Relaxed structures: YB2

Biaxial strain was applied to YB2 in the (0001) plane. Positive strain is tensile. The atoms and the rest of the lattice relaxed, so that the only stress is the imposed one.

YB2 (P6/mmm), relaxed in WC (SIESTA):
{"group": "P6/mmm", "cell": {"a": 3.288, "c": 3.81}, "sites": [["B", "2d", "1/3", "2/3", 0.5], ["Y", "1a", 0, 0, 0]]}

YB2 (P6/mmm), -1.2% biaxial strain in the (0001) plane, relaxed in PBEsol (our DFT code):
{"group": "P6/mmm", "cell": {"a": 3.235, "c": 3.845}, "sites": [["B", "2d", "1/3", "2/3", 0.5], ["Y", "1a", 0, 0, 0]]}

YB2 (P6/mmm), -1.2% biaxial strain in the (0001) plane, relaxed in PBE (VASP):
{"group": "P6/mmm", "cell": {"a": 3.255, "c": 3.877}, "sites": [["B", "2d", "1/3", "2/3", 0.5], ["Y", "1a", 0, 0, 0]]}

YB2 (P6/mmm), -1.2% biaxial strain in the (0001) plane, relaxed in r2SCAN (our DFT code):
{"group": "P6/mmm", "cell": {"a": 3.26, "c": 3.884}, "sites": [["B", "2d", "1/3", "2/3", 0.5], ["Y", "1a", 0, 0, 0]]}

YB2 (P6/mmm), -1.2% biaxial strain in the (0001) plane, relaxed in WC (SIESTA):
{"group": "P6/mmm", "cell": {"a": 3.248, "c": 3.83}, "sites": [["B", "2d", "1/3", "2/3", 0.5], ["Y", "1a", 0, 0, 0]]}

YB2 (P6/mmm), -2.4% biaxial strain in the (0001) plane, relaxed in PBEsol (our DFT code):
{"group": "P6/mmm", "cell": {"a": 3.195, "c": 3.87}, "sites": [["B", "2d", "1/3", "2/3", 0.5], ["Y", "1a", 0, 0, 0]]}

YB2 (P6/mmm), -2.4% biaxial strain in the (0001) plane, relaxed in PBE (VASP):
{"group": "P6/mmm", "cell": {"a": 3.216, "c": 3.901}, "sites": [["B", "2d", "1/3", "2/3", 0.5], ["Y", "1a", 0, 0, 0]]}

YB2 (P6/mmm), -2.4% biaxial strain in the (0001) plane, relaxed in r2SCAN (our DFT code):
{"group": "P6/mmm", "cell": {"a": 3.221, "c": 3.906}, "sites": [["B", "2d", "1/3", "2/3", 0.5], ["Y", "1a", 0, 0, 0]]}

YB2 (P6/mmm), -2.4% biaxial strain in the (0001) plane, relaxed in WC (SIESTA):
{"group": "P6/mmm", "cell": {"a": 3.209, "c": 3.853}, "sites": [["B", "2d", "1/3", "2/3", 0.5], ["Y", "1a", 0, 0, 0]]}

YB2 (P6/mmm), -3.6% biaxial strain in the (0001) plane, relaxed in PBEsol (our DFT code):
{"group": "P6/mmm", "cell": {"a": 3.156, "c": 3.899}, "sites": [["B", "2d", "1/3", "2/3", 0.5], ["Y", "1a", 0, 0, 0]]}

YB2 (P6/mmm), -3.6% biaxial strain in the (0001) plane, relaxed in PBE (VASP):
{"group": "P6/mmm", "cell": {"a": 3.176, "c": 3.929}, "sites": [["B", "2d", "1/3", "2/3", 0.5], ["Y", "1a", 0, 0, 0]]}

YB2 (P6/mmm), -3.6% biaxial strain in the (0001) plane, relaxed in r2SCAN (our DFT code):
{"group": "P6/mmm", "cell": {"a": 3.181, "c": 3.93}, "sites": [["B", "2d", "1/3", "2/3", 0.5], ["Y", "1a", 0, 0, 0]]}

YB2 (P6/mmm), -3.6% biaxial strain in the (0001) plane, relaxed in WC (SIESTA):
{"group": "P6/mmm", "cell": {"a": 3.169, "c": 3.879}, "sites": [["B", "2d", "1/3", "2/3", 0.5], ["Y", "1a", 0, 0, 0]]}

YB2 (P6/mmm), -3.6% biaxial strain in the (0001) plane, other dimensions held, relaxed in PBEsol (our DFT code):
{"group": "P6/mmm", "cell": {"a": 3.156, "c": 3.823}, "sites": [["B", "2d", "1/3", "2/3", 0.5], ["Y", "1a", 0, 0, 0]]}

YB2 (P6/mmm), -3.6% biaxial strain in the (0001) plane, other dimensions held, relaxed in PBE (VASP):
{"group": "P6/mmm", "cell": {"a": 3.176, "c": 3.856}, "sites": [["B", "2d", "1/3", "2/3", 0.5], ["Y", "1a", 0, 0, 0]]}

YB2 (P6/mmm), -3.6% biaxial strain in the (0001) plane, other dimensions held, relaxed in r2SCAN (our DFT code):
{"group": "P6/mmm", "cell": {"a": 3.181, "c": 3.864}, "sites": [["B", "2d", "1/3", "2/3", 0.5], ["Y", "1a", 0, 0, 0]]}

YB2 (P6/mmm), -3.6% biaxial strain in the (0001) plane, other dimensions held, relaxed in WC (SIESTA):
{"group": "P6/mmm", "cell": {"a": 3.169, "c": 3.81}, "sites": [["B", "2d", "1/3", "2/3", 0.5], ["Y", "1a", 0, 0, 0]]}
